Relaxed structures: Ba2MgAs2

In Ba2MgAs2, one Ba atom in 12 (7-fold site) was replaced by Rb, Sr or Cs. All runs used one cell of 30 atoms, in which the atoms and the lattice relaxed.

Ba2MgAs2 (Cmc21), relaxed in r2SCAN+rVV10 (our DFT code):
{"group": "Cmc2_1", "cell": {"a": 4.58, "b": 17.302, "c": 8.137}, "sites": [["As", "4a", 0, 0.168, 0.2832], ["As", "4a", 0, 0.4437, 0.1937], ["Ba", "4a", 0, 0.0422, 0.9968], ["Ba", "4a", 0, 0.2037, 0.6693], ["Mg", "4a", 0, 0.4072, 0.8556]]}

Rb substituting for Ba (7-fold site) in Ba2MgAs2 (Cmc21), 1 in 12, relaxed in r2SCAN (our DFT code):
30
Lattice="4.5715 0.0147 -8.2739 -6.8585 8.6791 -0.0163 6.8573 8.6781 -0.0156" pbc="T T T"
Ba 2.291 7.924 -8.262
Ba 4.573 16.657 -8.294
Ba 6.846 7.936 -8.238
Mg 0.017 10.294 -7.086
Mg 4.591 10.298 -7.076
Mg 9.105 10.297 -7.096
As 6.85 11.66 -6.596
As 4.571 2.897 -6.523
As 2.293 11.587 -6.482
As 4.532 7.676 -5.782
As 9.179 7.679 -5.788
As 0.002 7.727 -5.742
Ba 4.579 13.823 -5.567
Ba 2.285 5.121 -5.529
Ba 6.85 5.146 -5.508
Ba -2.308 9.431 -4.13
Ba 2.306 9.411 -4.116
Rb 6.858 9.531 -4.097
Mg -0.003 7.066 -2.956
Mg 4.617 7.109 -2.97
Mg 2.241 15.784 -3.006
As -2.294 5.781 -2.397
As 2.295 5.779 -2.375
As -0.004 14.432 -2.365
As -0.008 9.636 -1.623
As 4.519 9.636 -1.565
As -4.513 9.655 -1.556
Ba -0.006 3.508 -1.431
Ba -2.282 12.245 -1.36
Ba 2.286 12.23 -1.443

Rb substituting for Ba (7-fold site) in Ba2MgAs2 (Cmc21), 1 in 12, relaxed in PBEsol (our DFT code):
30
Lattice="4.5206 0.0154 -8.1733 -6.782 8.5622 -0.017 6.7804 8.5609 -0.0166" pbc="T T T"
Ba 2.264 7.815 -8.169
Ba 4.523 16.431 -8.201
Ba 6.77 7.822 -8.146
Mg 0.017 10.158 -6.996
Mg 4.539 10.16 -6.995
Mg 9.004 10.158 -7.005
As 6.773 11.537 -6.506
As 4.52 2.888 -6.429
As 2.267 11.461 -6.391
As 0.002 7.613 -5.687
As 4.479 7.56 -5.728
As 9.08 7.566 -5.735
Ba 2.26 5.055 -5.459
Ba 4.527 13.639 -5.497
Ba 6.774 5.075 -5.435
Ba -2.28 9.31 -4.085
Ba 2.28 9.29 -4.073
Rb 6.78 9.407 -4.058
Mg 2.217 15.57 -2.97
Mg -0.002 6.969 -2.922
Mg 4.563 7.008 -2.935
As -2.27 5.674 -2.357
As 2.27 5.671 -2.336
As -0.004 14.207 -2.324
As -4.462 9.536 -1.552
As -0.008 9.516 -1.615
As 4.466 9.516 -1.559
Ba -0.007 3.47 -1.402
Ba 2.26 12.063 -1.424
Ba -2.258 12.08 -1.338

Rb substituting for Ba (7-fold site) in Ba2MgAs2 (Cmc21), 1 in 12, relaxed in r2SCAN+rVV10 (our DFT code):
30
Lattice="4.5554 0.015 -8.2165 -6.8344 8.6332 -0.0167 6.8329 8.632 -0.0159" pbc="T T T"
Ba 2.281 7.876 -8.198
Ba 6.822 7.887 -8.173
Ba 4.558 16.563 -8.23
Mg 0.017 10.242 -7.036
Mg 4.575 10.243 -7.025
Mg 9.074 10.242 -7.043
As 4.555 2.892 -6.477
As 6.826 11.604 -6.544
As 2.284 11.535 -6.434
As 4.518 7.638 -5.739
As 9.145 7.641 -5.747
As 0.002 7.688 -5.703
Ba 2.278 5.098 -5.504
Ba 6.826 5.121 -5.482
Ba 4.562 13.753 -5.542
Ba -2.299 9.39 -4.094
Ba 2.297 9.37 -4.079
Rb 6.834 9.482 -4.062
Mg 2.233 15.701 -2.985
Mg -0.003 7.027 -2.936
Mg 4.6 7.071 -2.95
As -2.287 5.742 -2.379
As 2.286 5.74 -2.358
As -0.004 14.348 -2.347
As -0.009 9.585 -1.609
As 4.504 9.583 -1.555
As -4.498 9.602 -1.549
Ba -0.007 3.486 -1.438
Ba -2.274 12.178 -1.363
Ba 2.278 12.162 -1.444

Rb substituting for Ba (7-fold site) in Ba2MgAs2 (Cmc21), 1 in 12, relaxed in HSE06 (VASP):
30
Lattice="4.5489 0.0174 -8.2826 -6.8246 8.6488 -0.0192 6.8226 8.6472 -0.0189" pbc="T T T"
Ba 2.28 7.905 -8.285
Ba 6.811 7.915 -8.265
Mg 0.017 10.251 -7.096
Mg 4.569 10.258 -7.093
Mg 9.058 10.254 -7.109
As 6.816 11.626 -6.613
As 4.549 2.889 -6.525
As 2.282 11.547 -6.491
As 4.508 7.64 -5.803
As 9.133 7.645 -5.808
As 0.002 7.695 -5.759
Ba 4.557 13.76 -5.556
Ba 2.273 5.089 -5.517
Ba 6.817 5.115 -5.495
Ba -2.297 9.394 -4.147
Ba 2.297 9.373 -4.135
Rb 6.823 9.506 -4.116
Mg -0.003 7.048 -2.964
Mg 4.596 7.089 -2.981
Mg 2.226 15.734 -3.018
As -2.284 5.763 -2.405
As 2.284 5.758 -2.384
As -0.005 14.379 -2.375
As -4.49 9.628 -1.562
As -0.01 9.609 -1.635
As 4.495 9.609 -1.573
Ba -0.008 3.516 -1.403
Ba 2.274 12.202 -1.431
Ba -2.272 12.218 -1.341
Ba 0 16.589 -0.037

Sr substituting for Ba (7-fold site) in Ba2MgAs2 (Cmc21), 1 in 12, relaxed in r2SCAN (our DFT code):
30
Lattice="4.5899 -0.0148 -8.1152 -6.8838 8.7085 0.0162 6.8831 8.7079 0.0146" pbc="T T T"
Ba 2.293 7.998 -8.081
Ba 6.895 7.985 -8.084
Ba 4.579 16.682 -8.073
Mg -0.015 10.325 -6.95
Mg 4.6 10.3 -6.886
Mg 9.184 10.305 -6.892
As 4.59 2.916 -6.364
As 2.289 11.614 -6.354
As 6.89 11.556 -6.226
As -0.003 7.709 -5.626
As 4.615 7.735 -5.604
As 9.156 7.729 -5.604
Ba 2.301 5.147 -5.417
Ba 6.886 5.15 -5.428
Ba 4.582 13.845 -5.385
Sr 6.886 9.32 -4.053
Ba -2.297 9.428 -4.025
Ba 2.297 9.438 -4.019
Mg 0.002 7.09 -2.871
Mg 4.594 7.103 -2.879
Mg 2.287 15.808 -2.854
As -2.302 5.798 -2.264
As 2.299 5.799 -2.28
As 0.002 14.495 -2.265
As -4.625 9.685 -1.615
As 0.007 9.706 -1.552
As 4.615 9.696 -1.604
Ba -0.003 3.529 -1.425
Ba -2.296 12.261 -1.375
Ba 2.296 12.266 -1.285

Sr substituting for Ba (7-fold site) in Ba2MgAs2 (Cmc21), 1 in 12, relaxed in PBEsol (our DFT code):
30
Lattice="4.5394 -0.0129 -8.0138 -6.8089 8.5939 0.0138 6.8085 8.5936 0.0133" pbc="T T T"
Ba 2.268 7.891 -7.988
Ba 6.819 7.879 -7.99
Ba 4.53 16.458 -7.981
Mg -0.015 10.191 -6.863
Mg 4.548 10.171 -6.803
Mg 9.085 10.175 -6.811
As 4.539 2.909 -6.273
As 2.264 11.493 -6.265
As 6.815 11.435 -6.136
As -0.003 7.604 -5.572
As 4.562 7.624 -5.551
As 9.06 7.617 -5.552
Ba 6.808 5.084 -5.359
Ba 2.275 5.082 -5.346
Ba 4.533 13.663 -5.315
Sr 6.812 9.204 -4.006
Ba -2.274 9.31 -3.985
Ba 2.272 9.32 -3.978
Mg 0.001 7 -2.833
Mg 4.542 7.005 -2.839
Mg 2.265 15.593 -2.819
As -2.275 5.691 -2.223
As 2.273 5.692 -2.239
As 0.003 14.274 -2.229
As -4.573 9.567 -1.608
As 4.563 9.579 -1.595
As 0.007 9.588 -1.549
Ba -0.002 3.485 -1.4
Ba -2.271 12.099 -1.356
Ba 2.274 12.105 -1.261

Sr substituting for Ba (7-fold site) in Ba2MgAs2 (Cmc21), 1 in 12, relaxed in r2SCAN+rVV10 (our DFT code):
30
Lattice="4.5736 -0.0144 -8.0556 -6.8597 8.669 0.0156 6.859 8.6685 0.0144" pbc="T T T"
Ba 6.871 7.946 -8.017
Ba 2.285 7.959 -8.014
Ba 4.563 16.6 -8.006
Mg -0.016 10.28 -6.9
Mg 4.584 10.256 -6.834
Mg 9.152 10.261 -6.841
As 4.573 2.911 -6.314
As 2.281 11.569 -6.306
As 6.866 11.51 -6.171
As -0.003 7.676 -5.585
As 4.598 7.7 -5.564
As 9.126 7.694 -5.564
Ba 2.293 5.128 -5.392
Ba 6.861 5.129 -5.405
Ba 4.566 13.784 -5.359
Sr 6.862 9.279 -4.013
Ba -2.289 9.39 -3.989
Ba 2.288 9.401 -3.983
Mg 4.577 7.068 -2.856
Mg 0.002 7.058 -2.847
Mg 2.28 15.732 -2.832
As 2.291 5.765 -2.259
As -2.293 5.765 -2.242
As 0.002 14.421 -2.247
As -4.611 9.641 -1.605
As 4.6 9.653 -1.592
As 0.008 9.663 -1.541
Ba -0.002 3.513 -1.428
Ba -2.289 12.202 -1.381
Ba 2.29 12.209 -1.284

Sr substituting for Ba (7-fold site) in Ba2MgAs2 (Cmc21), 1 in 12, relaxed in HSE06 (VASP):
30
Lattice="4.5757 -0.0129 -8.1246 -6.8618 8.6683 0.0147 6.8613 8.6679 0.0124" pbc="T T T"
Ba 2.286 7.969 -8.103
Ba 6.873 7.957 -8.105
Mg -0.014 10.271 -6.959
Mg 4.584 10.248 -6.899
Mg 9.155 10.254 -6.905
As 4.575 2.904 -6.376
As 2.282 11.561 -6.364
As 6.868 11.506 -6.241
As -0.002 7.669 -5.642
As 4.599 7.692 -5.62
As 9.129 7.686 -5.623
Ba 2.294 5.113 -5.403
Ba 6.861 5.117 -5.417
Ba 4.568 13.77 -5.373
Sr 6.865 9.276 -4.068
Ba -2.29 9.378 -4.044
Ba 2.29 9.388 -4.036
Mg 0.002 7.066 -2.877
Mg 4.579 7.077 -2.885
Mg 2.281 15.739 -2.864
As -2.293 5.771 -2.27
As 2.292 5.772 -2.286
As 0.003 14.428 -2.275
As -4.605 9.649 -1.623
As 0.007 9.669 -1.563
As 4.596 9.66 -1.611
Ba -0.002 3.522 -1.406
Ba -2.288 12.217 -1.355
Ba 2.292 12.221 -1.266
Ba -0.009 16.627 0.026

Cs substituting for Ba (7-fold site) in Ba2MgAs2 (Cmc21), 1 in 12, relaxed in r2SCAN (our DFT code):
30
Lattice="4.5701 0.0345 -8.3639 -6.8578 8.6569 -0.0382 6.8537 8.6536 -0.0374" pbc="T T T"
Ba 2.294 7.883 -8.371
Ba 6.832 7.903 -8.352
Ba 4.572 16.615 -8.416
Mg 0.027 10.267 -7.162
Mg 4.589 10.304 -7.226
Mg 9.089 10.29 -7.227
As 6.843 11.708 -6.822
As 4.567 2.892 -6.584
As 2.297 11.57 -6.569
As 4.528 7.663 -5.871
As 9.173 7.671 -5.873
As 0.004 7.725 -5.81
Ba 4.577 13.811 -5.668
Ba 2.284 5.124 -5.595
Ba 6.847 5.147 -5.562
Ba -2.307 9.418 -4.195
Ba 2.308 9.389 -4.195
Cs 6.858 9.681 -4.138
Mg 2.236 15.744 -3.073
Mg -0.003 7.045 -3.009
Mg 4.614 7.088 -3.01
As -2.289 5.754 -2.464
As 2.29 5.744 -2.43
As -0.011 14.396 -2.439
As -0.017 9.591 -1.668
As 4.49 9.586 -1.567
Ba 2.278 12.184 -1.558
As -4.483 9.62 -1.535
Ba -0.008 3.514 -1.38
Ba -2.281 12.209 -1.372

Cs substituting for Ba (7-fold site) in Ba2MgAs2 (Cmc21), 1 in 12, relaxed in PBEsol (our DFT code):
30
Lattice="4.5184 0.0321 -8.2527 -6.7805 8.5408 -0.0358 6.776 8.5371 -0.0351" pbc="T T T"
Ba 2.267 7.773 -8.262
Ba 4.52 16.388 -8.308
Ba 6.755 7.788 -8.246
Mg 0.027 10.131 -7.064
Mg 8.985 10.147 -7.117
Mg 4.538 10.159 -7.121
As 6.766 11.581 -6.708
As 4.516 2.881 -6.486
As 2.271 11.443 -6.465
As 4.475 7.55 -5.803
As 9.071 7.559 -5.808
As 0.004 7.609 -5.744
Ba 4.523 13.626 -5.584
Ba 2.26 5.054 -5.517
Ba 6.769 5.073 -5.484
Ba -2.277 9.297 -4.14
Ba 2.278 9.269 -4.139
Cs 6.778 9.539 -4.088
Mg -0.002 6.946 -2.971
Mg 4.559 6.99 -2.975
Mg 2.212 15.534 -3.032
As -2.265 5.65 -2.417
As 2.266 5.637 -2.385
As -0.011 14.173 -2.39
As -0.016 9.472 -1.653
As 4.436 9.469 -1.559
As -4.431 9.501 -1.532
Ba 2.252 12.02 -1.529
Ba -0.01 3.469 -1.362
Ba -2.254 12.047 -1.345

Cs substituting for Ba (7-fold site) in Ba2MgAs2 (Cmc21), 1 in 12, relaxed in r2SCAN+rVV10 (our DFT code):
30
Lattice="4.5519 0.0346 -8.3108 -6.8304 8.6055 -0.0381 6.8266 8.6025 -0.0374" pbc="T T T"
Ba 4.555 16.508 -8.356
Ba 2.284 7.826 -8.31
Ba 6.805 7.846 -8.292
Mg 4.571 10.24 -7.178
Mg 9.053 10.228 -7.177
Mg 0.027 10.207 -7.114
As 6.816 11.648 -6.781
As 4.549 2.885 -6.539
As 2.289 11.511 -6.524
As 4.512 7.621 -5.83
As 9.134 7.63 -5.833
As 0.004 7.681 -5.772
Ba 2.275 5.096 -5.57
Ba 4.559 13.734 -5.644
Ba 6.82 5.118 -5.536
Ba 2.299 9.342 -4.159
Ba -2.298 9.373 -4.159
Cs 6.83 9.634 -4.108
Mg 2.226 15.654 -3.055
Mg -0.003 7.002 -2.993
Mg 4.597 7.047 -2.994
As -2.28 5.713 -2.45
As 2.281 5.701 -2.415
As -0.01 14.302 -2.423
As -0.017 9.531 -1.654
As 4.473 9.525 -1.557
Ba 2.27 12.107 -1.563
As -4.465 9.56 -1.527
Ba -0.009 3.49 -1.381
Ba -2.271 12.135 -1.371

Cs substituting for Ba (7-fold site) in Ba2MgAs2 (Cmc21), 1 in 12, relaxed in HSE06 (VASP):
30
Lattice="4.5478 0.0343 -8.3647 -6.8238 8.6309 -0.0377 6.8194 8.6273 -0.0378" pbc="T T T"
Ba 2.283 7.868 -8.383
Ba 6.798 7.886 -8.367
Ba 4.549 16.572 -8.428
Mg 0.028 10.229 -7.166
Mg 9.042 10.249 -7.226
Mg 4.567 10.265 -7.226
As 6.809 11.674 -6.817
As 4.545 2.883 -6.585
As 2.286 11.536 -6.569
As 4.504 7.628 -5.884
As 9.129 7.638 -5.885
As 0.004 7.693 -5.82
Ba 2.272 5.092 -5.576
Ba 4.556 13.754 -5.646
Ba 6.813 5.116 -5.544
Ba -2.294 9.384 -4.205
Ba 2.297 9.355 -4.207
Cs 6.822 9.641 -4.15
Mg 2.223 15.702 -3.077
Mg -0.003 7.031 -3.011
Mg 4.592 7.071 -3.013
As -2.278 5.741 -2.465
As 2.279 5.727 -2.432
As -0.011 14.35 -2.439
As -0.017 9.571 -1.675
As 4.468 9.565 -1.574
As -4.462 9.6 -1.542
Ba 2.268 12.165 -1.534
Ba -0.009 3.521 -1.36
Ba -2.269 12.188 -1.35
